Relaxed structures: Mg2Zn

The crystal structure of Mg2Zn was changed from P-6m2 to P-62m or R32. The composition was held, and the atoms and the lattice relaxed within each structure's symmetry.

Mg2Zn (P-6m2), relaxed in PBE (GPAW):
{"group": "P-6m2", "cell": {"a": 3.116, "c": 14.266}, "sites": [["Mg", "1c", "1/3", "2/3", 0], ["Mg", "1f", "2/3", "1/3", 0.5], ["Mg", "2h", "1/3", "2/3", 0.3154], ["Zn", "2i", "2/3", "1/3", 0.1578]]}

Mg2Zn (P-62m), relaxed in PBE (GPAW):
{"group": "P-62m", "cell": {"a": 5.345, "c": 4.76}, "sites": [["Mg", "1b", 0, 0, 0.5], ["Mg", "3f", 0, 0.6497, 0], ["Zn", "2d", "1/3", "2/3", 0.5]]}

Mg2Zn (R32), relaxed in PBE (GPAW):
{"group": "R32", "cell": {"a": 5.311, "c": 14.55}, "sites": [["Mg", "3b", 0, 0, 0.5], ["Mg", "9d", 0, 0.6715, 0], ["Zn", "6c", 0, 0, 0.1659]]}
